Relaxed structures: CdSnSiO5

A uniaxial stress strained CdSnSiO5 along [001]. Positive strain is tensile. Indices refer to the conventional cell of the ordered crystal (C2/c). The atoms and the rest of the lattice relaxed, so that the only stress is the imposed one.

CdSnSiO5 (C2/c), relaxed in r2SCAN+SOC:
{"group": "C2/c", "cell": {"a": 6.762, "b": 8.71, "c": 7.27, "beta": 114.29}, "sites": [["Cd", "4e", 0, 0.3358, 0.75], ["O", "4e", 0, 0.0906, 0.75], ["O", "8f", 0.1069, 0.214, 0.1304], ["O", "8f", 0.1759, 0.4403, 0.4091], ["Si", "4e", 0, 0.3219, 0.25], ["Sn", "4a", 0, 0, 0]]}

CdSnSiO5 (C2/c), -0.8% uniaxial strain along [001], relaxed in r2SCAN:
{"group": "C2/c", "cell": {"a": 6.746, "b": 8.733, "c": 7.212, "beta": 114.05}, "sites": [["Cd", "4e", 0, 0.3366, 0.75], ["O", "4e", 0, 0.0917, 0.75], ["O", "8f", 0.1081, 0.2137, 0.1306], ["O", "8f", 0.1755, 0.4397, 0.4105], ["Si", "4e", 0, 0.3218, 0.25], ["Sn", "4a", 0, 0, 0]]}

CdSnSiO5 (C2/c), -0.8% uniaxial strain along [001], relaxed in PBEsol:
{"group": "C2/c", "cell": {"a": 6.769, "b": 8.721, "c": 7.229, "beta": 114.19}, "sites": [["Cd", "4e", 0, 0.3372, 0.75], ["O", "4e", 0, 0.0936, 0.75], ["O", "8f", 0.1093, 0.2138, 0.1309], ["O", "8f", 0.1751, 0.4413, 0.4114], ["Si", "4e", 0, 0.322, 0.25], ["Sn", "4a", 0, 0, 0]]}

CdSnSiO5 (C2/c), -0.8% uniaxial strain along [001], relaxed in r2SCAN+SOC:
{"group": "C2/c", "cell": {"a": 6.746, "b": 8.732, "c": 7.212, "beta": 114.05}, "sites": [["Cd", "4e", 0, 0.3366, 0.75], ["O", "4e", 0, 0.0917, 0.75], ["O", "8f", 0.1081, 0.2137, 0.1306], ["O", "8f", 0.1755, 0.4397, 0.4105], ["Si", "4e", 0, 0.3218, 0.25], ["Sn", "4a", 0, 0, 0]]}

CdSnSiO5 (C2/c), -1.6% uniaxial strain along [001], relaxed in r2SCAN:
{"group": "C2/c", "cell": {"a": 6.73, "b": 8.755, "c": 7.154, "beta": 113.81}, "sites": [["Cd", "4e", 0, 0.3374, 0.75], ["O", "4e", 0, 0.0928, 0.75], ["O", "8f", 0.1093, 0.2133, 0.1309], ["O", "8f", 0.1752, 0.4392, 0.4119], ["Si", "4e", 0, 0.3218, 0.25], ["Sn", "4a", 0, 0, 0]]}

CdSnSiO5 (C2/c), -1.6% uniaxial strain along [001], relaxed in PBEsol:
{"group": "C2/c", "cell": {"a": 6.751, "b": 8.743, "c": 7.171, "beta": 113.95}, "sites": [["Cd", "4e", 0, 0.3381, 0.75], ["O", "4e", 0, 0.0947, 0.75], ["O", "8f", 0.1106, 0.2134, 0.1313], ["O", "8f", 0.1747, 0.4407, 0.4128], ["Si", "4e", 0, 0.322, 0.25], ["Sn", "4a", 0, 0, 0]]}

CdSnSiO5 (C2/c), -1.6% uniaxial strain along [001], relaxed in r2SCAN+SOC:
{"group": "C2/c", "cell": {"a": 6.73, "b": 8.754, "c": 7.153, "beta": 113.81}, "sites": [["Cd", "4e", 0, 0.3374, 0.75], ["O", "4e", 0, 0.0929, 0.75], ["O", "8f", 0.1093, 0.2133, 0.1309], ["O", "8f", 0.1751, 0.4392, 0.4119], ["Si", "4e", 0, 0.3218, 0.25], ["Sn", "4a", 0, 0, 0]]}

CdSnSiO5 (C2/c), -2.4% uniaxial strain along [001], relaxed in r2SCAN (doubtful: two programs disagree under PBEsol):
{"group": "C2/c", "cell": {"a": 6.714, "b": 8.777, "c": 7.096, "beta": 113.57}, "sites": [["Cd", "4e", 0, 0.3382, 0.75], ["O", "4e", 0, 0.094, 0.75], ["O", "8f", 0.1105, 0.2129, 0.1312], ["O", "8f", 0.1747, 0.4386, 0.4133], ["Si", "4e", 0, 0.3217, 0.25], ["Sn", "4a", 0, 0, 0]]}

CdSnSiO5 (C2/c), -2.4% uniaxial strain along [001], relaxed in PBEsol (doubtful: two programs disagree under PBEsol):
{"group": "C2/c", "cell": {"a": 6.733, "b": 8.766, "c": 7.113, "beta": 113.7}, "sites": [["Cd", "4e", 0, 0.3389, 0.75], ["O", "4e", 0, 0.0959, 0.75], ["O", "8f", 0.112, 0.2129, 0.1317], ["O", "8f", 0.1743, 0.4401, 0.4143], ["Si", "4e", 0, 0.3219, 0.25], ["Sn", "4a", 0, 0, 0]]}

CdSnSiO5 (C2/c), -2.4% uniaxial strain along [001], relaxed in r2SCAN+SOC:
{"group": "C2/c", "cell": {"a": 6.713, "b": 8.776, "c": 7.095, "beta": 113.57}, "sites": [["Cd", "4e", 0, 0.3382, 0.75], ["O", "4e", 0, 0.094, 0.75], ["O", "8f", 0.1105, 0.2129, 0.1312], ["O", "8f", 0.1747, 0.4386, 0.4133], ["Si", "4e", 0, 0.3217, 0.25], ["Sn", "4a", 0, 0, 0]]}

CdSnSiO5 (C2/c), -2.4% uniaxial strain along [001], other dimensions held, relaxed in r2SCAN:
{"group": "C2/c", "cell": {"a": 6.736, "b": 8.711, "c": 7.096, "beta": 113.77}, "sites": [["Cd", "4e", 0, 0.3385, 0.75], ["O", "4e", 0, 0.094, 0.75], ["O", "8f", 0.1105, 0.2134, 0.1313], ["O", "8f", 0.1753, 0.439, 0.4138], ["Si", "4e", 0, 0.3219, 0.25], ["Sn", "4a", 0, 0, 0]]}

CdSnSiO5 (C2/c), -2.4% uniaxial strain along [001], other dimensions held, relaxed in PBEsol:
{"group": "C2/c", "cell": {"a": 6.757, "b": 8.699, "c": 7.113, "beta": 113.91}, "sites": [["Cd", "4e", 0, 0.3392, 0.75], ["O", "4e", 0, 0.0958, 0.75], ["O", "8f", 0.1121, 0.2134, 0.1318], ["O", "8f", 0.1749, 0.4404, 0.4149], ["Si", "4e", 0, 0.322, 0.25], ["Sn", "4a", 0, 0, 0]]}

CdSnSiO5 (C2/c), -2.4% uniaxial strain along [001], other dimensions held, relaxed in r2SCAN+SOC:
{"group": "C2/c", "cell": {"a": 6.735, "b": 8.71, "c": 7.095, "beta": 113.77}, "sites": [["Cd", "4e", 0, 0.3385, 0.75], ["O", "4e", 0, 0.094, 0.75], ["O", "8f", 0.1106, 0.2134, 0.1313], ["O", "8f", 0.1753, 0.439, 0.4138], ["Si", "4e", 0, 0.3219, 0.25], ["Sn", "4a", 0, 0, 0]]}
